Relaxed structures: KO3I

Films of KO3I with (11-20) faces were cut to different thicknesses. Each has the bulk's composition, and bare surfaces. The in-plane lattice was held at the bulk's, and all atoms relaxed.

The (11-20) surface of KO3I (R3m), 6.2 Å film, relaxed in r2SCAN (VASP):
10
Lattice="6.3547 0.004 0 -0.1206 4.45 0 0 0 18.8725" pbc="T T F"
O 1.398 2.381 6.967
K 2.889 0.2 7.91
I 6.24 2.315 7.937
O 5.924 0.521 7.994
O 3.764 2.538 9.28
O 0.586 2.536 9.593
O 2.747 0.519 10.879
I 3.063 2.313 10.936
K 6.066 0.202 10.963
O 4.575 2.383 11.905

The (11-20) surface of KO3I (R3m), 6.2 Å film, relaxed in PBEsol (VASP):
10
Lattice="6.2842 0.0005 0 -0.1216 4.3988 0 0 0 18.8725" pbc="T T F"
O 1.373 2.378 6.966
K 2.858 0.202 7.878
O 5.841 0.482 7.995
I 6.155 2.298 7.973
O 3.759 2.494 9.239
O 0.617 2.493 9.633
O 2.699 0.482 10.878
I 3.013 2.298 10.9
K 6 0.203 10.995
O 4.515 2.378 11.906

The (11-20) surface of KO3I (R3m), 9.2 Å film, relaxed in r2SCAN (VASP):
15
Lattice="6.3547 0.004 0 -0.1206 4.45 0 0 0 21.9525" pbc="T T F"
O 1.516 2.325 6.892
I -0.038 2.293 7.799
O 5.945 0.516 7.864
K 3.005 0.16 8.017
O 0.633 2.546 9.456
O 3.98 2.528 9.564
K 5.987 0.19 10.976
O 2.67 0.559 10.976
I 2.843 2.373 10.976
O 3.98 2.528 12.388
O 0.633 2.546 12.497
K 3.005 0.16 13.935
O 5.945 0.516 14.088
I -0.038 2.293 14.154
O 1.516 2.325 15.06

The (11-20) surface of KO3I (R3m), 9.2 Å film, relaxed in PBEsol (VASP):
15
Lattice="6.2842 0.0005 0 -0.1216 4.3988 0 0 0 21.9525" pbc="T T F"
O 1.473 2.337 6.881
I -0.063 2.281 7.838
O 5.855 0.476 7.859
K 2.954 0.171 8.009
O 0.672 2.493 9.493
O 3.964 2.504 9.549
K 5.921 0.173 10.976
O 2.66 0.512 10.976
I 2.817 2.349 10.976
O 3.964 2.504 12.404
O 0.672 2.493 12.459
K 2.954 0.171 13.943
O 5.855 0.476 14.093
I -0.063 2.281 14.115
O 1.473 2.337 15.072

The (11-20) surface of KO3I (R3m), 12.3 Å film, relaxed in r2SCAN (VASP):
20
Lattice="6.3547 0.004 0 -0.1206 4.45 0 0 0 25.0326" pbc="T T F"
O 1.437 2.362 6.982
K 2.955 0.176 7.875
O 5.941 0.497 7.945
I 6.255 2.289 7.915
O 3.837 2.489 9.279
O 0.573 2.506 9.584
O 2.748 0.544 10.917
I 2.971 2.351 10.867
K 6.162 0.2 11.078
O 4.373 2.495 12.014
O 1.196 2.493 13.019
K 2.985 0.198 13.955
O 5.926 0.546 14.115
I 6.148 2.353 14.166
O 3.75 2.508 15.449
O 0.66 2.487 15.754
O 2.763 0.495 17.088
I 3.078 2.287 17.118
K 6.132 0.178 17.158
O 4.615 2.364 18.05

The (11-20) surface of KO3I (R3m), 12.3 Å film, relaxed in PBEsol (VASP):
20
Lattice="6.2842 0.0005 0 -0.1216 4.3988 0 0 0 25.0326" pbc="T T F"
O 1.41 2.362 6.984
K 2.916 0.185 7.878
O 5.85 0.463 7.949
I 6.169 2.277 7.959
O 3.825 2.465 9.293
O 0.61 2.461 9.63
O 2.715 0.5 10.935
I 2.924 2.329 10.884
K 6.085 0.19 11.1
O 4.327 2.473 12.059
O 1.185 2.473 12.974
K 2.943 0.19 13.933
O 5.857 0.5 14.098
I 6.066 2.33 14.149
O 3.752 2.461 15.403
O 0.683 2.465 15.74
O 2.708 0.463 17.083
I 3.027 2.277 17.074
K 6.058 0.185 17.155
O 4.552 2.363 18.048
